Ba5CoPb3O12 (Cm)

The starting structure is that of Sr5ZnPb3O12 (P31m), with Zn replaced by Co, and Sr replaced by Ba.

Method
VASP relaxed the atoms and the lattice in PBE+U, with PBE PAW potentials (O, Co, Ba_sv_GW, Pb_d), a 520 eV cutoff, Gaussian smearing of 0.05 eV, U = 3.32 eV on Co d and 3×3×6 k-points along the computed cell's own vectors. r2SCAN was run once at that geometry, with no U, from the same starting spins. The spins are collinear and spin–orbit coupling is left out, so no moment has an orbital part. An atom's moment is the part within a sphere round it, so the atoms' moments needn't add up to the cell's. In a test, such moments on V to Ni lay typically 0.2 to 0.4 μB from measured ordered moments.

Computing times, on virtual CPUs of a shared Intel Xeon server
Method | k-points | Work | Runs | Total CPU time
PBE+U (VASP) | 3×3×6 | 1 cell of 21 atoms, relaxed | 18 | 23 h
r2SCAN (VASP) | 3×3×6 | 1 cell of 21 atoms, fixed geometry | 1 | 3.8 h
A total includes any relaxation, mostly from another method's geometry, and further runs for band edges, spin states, other properties or references, whose cells and meshes can differ.

The PBE+U formation energy is against the pure elements, each relaxed by the same method but with no U on Co. It includes the fitted corrections of Wang et al. (2021) that the Materials Project uses: −0.687 eV for each O and −1.638 eV for each Co. In a test on known compounds, such values lay typically 0.05 eV per atom from measured enthalpies, and over 0.18 in one case of ten. It doesn't show whether the crystal is stable against other compounds.

Structure
The crystal is monoclinic (Cm). Its 21-atom cell in POSCAR format:
Ba5CoPb3O12
1.0
10.7174 -0.0394 0.0046
-5.3928 9.3406 -0.0091
0.0016 -0.0028 3.7438
O Co Ba Pb
12 1 5 3
Direct
0.9997 0.8281 0.6242
0.1681 0.1715 0.6068
0.8313 0.0032 0.6068
0.5598 0.7717 0.9913
0.2275 0.7849 0.9944
0.2144 0.4434 0.9924
0.4395 0.2115 0.9913
0.7718 0.557 0.9944
0.7849 0.2286 0.9924
0.9997 0.5388 0.4774
0.4599 0.458 0.4748
0.5394 0.9977 0.4748
0.9997 0.996 0.6734
0.3339 0.6664 0.4868
0.6654 0.3321 0.4868
0.9997 0.2938 0.4727
0.7051 0.705 0.4722
0.2942 0.9996 0.4722
0.9997 0.6543 0.9657
0.3402 0.3406 0.9626
0.6591 0.0001 0.9626

Spin moments in μB, in the same order of atoms:
PBE+U: 0.11 0.09 0.09 0.01 0.01 0.00 0.01 0.01 0.00 0.00 0.00 0.00 2.53 0.00 0.00 0.00 0.00 0.00 0.01 0.00 0.00
r2SCAN: 0.15 0.13 0.13 0.00 0.02 0.00 0.00 0.02 0.00 0.00 0.00 0.00 2.50 0.00 0.00 0.00 0.00 0.00 0.01 0.00 0.00

Results
Net spin moment of the 21-atom cell: PBE+U gives 3.00 μB, r2SCAN gives 3.03 μB
Formation energy: PBE+U gives −2.208 eV/atom
Volume: PBE+U gives 17.81 Å³ per atom

In PBE+U the state given has parallel spins, and a gap at the computed k-points. Its spins started with sizes of 4 μB on Co. The crystal was relaxed from a start with parallel spins. No other order was tried, so the true one is left open. While the symmetry was kept, the lowest of these states had partly filled d levels and no gap. So it was relaxed again with no symmetry, which lets the d orbitals fill otherwise. That lowered it by 19 meV per atom, and gave the structure and values here. The orders weren't compared again. Any distortions of under 0.02 Å were then averaged out. The crystal started in the space group P31m and ended in Cm. That change may belong to this one state at 0 K, and need not be seen in a sample.